Crystal record: Li4SrAs2 (R-3m)

Li4SrAs2 was modelled from Li4SrP2 (R-3m) by replacing P by As.

Structure relaxed by r2SCAN in the program VASP. Relaxed separately: the hybrid HSE06 (VASP) and PBEsol (Quantum ESPRESSO).

Computing times, on virtual CPUs of a shared Intel Xeon server
Method | k-points | One run
r2SCAN (VASP) | 7×7×7 | not given
PBEsol (Quantum ESPRESSO) | 7×7×7 | 3 min on 1 CPU
r2SCAN+D3(BJ) (GPAW) | 7×7×7 | not given
SCAN0 (VASP) | 4×4×4 | not given
HSE06 (VASP) | 4×4×4 | not given
One run is the wall time to compute the 7-atom cell from scratch, at fixed geometry with those k-points, plus any analysis of its bands, orbitals and charges, which differs between methods. Semilocal runs correct the energies, forces and stresses of HSE06 (VASP) for a coarse k-mesh, and a single run's time leaves them out.

The HSE06 k-mesh is coarse, which can put its gap about 0.05 eV off.

The crystal is trigonal (R-3m). Its primitive cell in JSON:
{"lattice_angstrom": [[4.394, 0.0, 0.0], [-2.197, -3.8053, 0.0], [0.0, 2.5369, -8.0108]], "species": ["Li", "Li", "Li", "Li", "As", "As", "Sr"], "fractional": [[0.8626, 0.7253, 0.5879], [0.1374, 0.2747, 0.4121], [0.5699, 0.1398, 0.7097], [0.4301, 0.8602, 0.2903], [0.7537, 0.5074, 0.2611], [0.2463, 0.4926, 0.7389], [0.0, 0.0, 0.0]]}

At 0 K, r2SCAN finds no imaginary vibration at the zone centre.

Band gap (eV): r2SCAN gives 1.27, HSE06 gives 1.48, PBEsol gives 0.79
Formation energy (eV/atom): r2SCAN gives −1.022, HSE06 gives −0.974, PBEsol gives −0.869
Volume per atom (Å³): r2SCAN gives 19.13, HSE06 gives 19.05, PBEsol gives 18.75
Bulk modulus (GPa): PBEsol gives 39
Harmonic-mean electron mass (m_e): r2SCAN gives 0.410, PBEsol gives 0.375
Harmonic-mean hole mass (m_e): r2SCAN gives 0.39, PBEsol gives 0.34

In r2SCAN the gap is indirect; the valence edge is mainly As p. SCAN0 typically makes a semiconductor's gap 0.7 eV too wide. The hybrid SCAN0 in the program VASP disagrees on the band gap, giving 2.41 eV. SCAN+rVV10 in the program VASP has no result, as its relaxation didn't settle in 14 steps.